Magnetic moments of Li2CdCrF7 (Ima2)

The starting structure is that of Na2MgAlF7 (Ima2), with Al replaced by Cr, Na replaced by Li, and Mg replaced by Cd.

VASP relaxed the atoms and the lattice in PBE+U, with PBE PAW potentials (Li_sv, F, Cr_pv, Cd), a 520 eV cutoff, Gaussian smearing of 0.05 eV, U = 3.7 eV on Cr d and 4×4×4 k-points along the computed cell's own vectors. r2SCAN was run once at that geometry, with no U, from the same starting spins. Its potential for Cr has the 3p shell in the core. The spins are collinear and spin–orbit coupling is left out, so no moment has an orbital part. An atom's moment is the part within a sphere round it, so the atoms' moments needn't add up to the cell's. In a test, such moments on V to Ni lay typically 0.2 to 0.4 μB from measured ordered moments. In a test, a search of spin orders like the one below ended with antiparallel spins for three in four known antiferromagnets, and with parallel ones for seven in eight ferromagnets.

Computing times, on virtual CPUs of a shared Intel Xeon server
Method | k-points | Work | Runs | Total CPU time
PBE+U (VASP) | 4×4×4 | 1 cell of 22 atoms, relaxed | 3 | 1.8 h
r2SCAN (VASP) | 4×4×4 | 1 cell of 22 atoms, fixed geometry | 1 | 94 min
A total includes any relaxation, mostly from another method's geometry, and further runs for band edges, spin states, other properties or references, whose cells and meshes can differ.

A machine-learned potential finds that the relaxed structure, once disturbed, distorts and gains about 24 meV per atom or more. The atoms moved far, or the cell changed much in shape, as it relaxed. So its bonds may not be those of the starting structure. The PBE+U formation energy is against the pure elements, each relaxed by the same method but with no U on Cr. It includes the fitted corrections of Wang et al. (2021) that the Materials Project uses: −0.462 eV for each F and −1.999 eV for each Cr. In a test on known compounds, such values lay typically 0.05 eV per atom from measured enthalpies, and over 0.18 in one case of ten. It doesn't show whether the crystal is stable against other compounds.

Net spin moment of the 22-atom cell: PBE+U gives 6.00 μB, r2SCAN gives 6.00 μB
Formation energy: PBE+U gives −2.905 eV/atom
Volume: PBE+U gives 13.66 Å³ per atom

In PBE+U the state given has parallel spins, and a gap at the computed k-points. Its spins started with sizes of 4 μB on Cr. The crystal was first relaxed from a start with parallel spins, and one other pattern of signs was then tried at that geometry. The first state is the one given. The other had antiparallel spins that cancel, and lay within 1 meV per atom of Cr of it, above or below. So small a difference leaves the true order open. The relaxation kept the symmetry of the atoms and their starting spins. Any distortions of under 0.02 Å were then averaged out.

The crystal is orthorhombic (Ima2). Its 22-atom cell in POSCAR format:
Li2CdCrF7
1.0
-5.5807 3.4866 3.8599
5.5807 -3.4866 3.8599
5.5807 3.4866 -3.8599
Li F Cr Cd
4 14 2 2
Direct
0.8387 0.9661 0.3726
0.5935 0.4661 0.6274
0.0156 0.0156 0
0.0156 0.5156 0.5
0.5696 0.9451 0.365
0.5801 0.2047 0.635
0.5801 0.4451 0.8755
0.5696 0.7047 0.1245
0.2102 0.5939 0.3821
0.2118 0.8282 0.6179
0.2118 0.0939 0.8837
0.2102 0.3282 0.1163
0.9626 0.6269 0.8358
0.7911 0.1269 0.1642
0.6768 0.4092 0.2802
0.129 0.3967 0.7198
0.129 0.9092 0.2324
0.6768 0.8967 0.7676
0.4044 0.4044 0
0.4044 0.9044 0.5
0.9046 0.3843 0.0203
0.364 0.8843 0.9797

Spin moments in μB, in the same order of atoms:
PBE+U: 0.00 0.00 0.00 0.00 0.00 0.00 0.00 0.00 0.00 0.00 0.00 0.00 0.00 0.00 0.01 0.01 0.01 0.01 2.90 2.90 0.00 0.00
r2SCAN: 0.00 0.00 0.00 0.00 0.01 0.01 0.01 0.01 0.00 0.00 0.00 0.00 0.00 0.00 0.02 0.02 0.02 0.02 2.86 2.86 0.00 0.00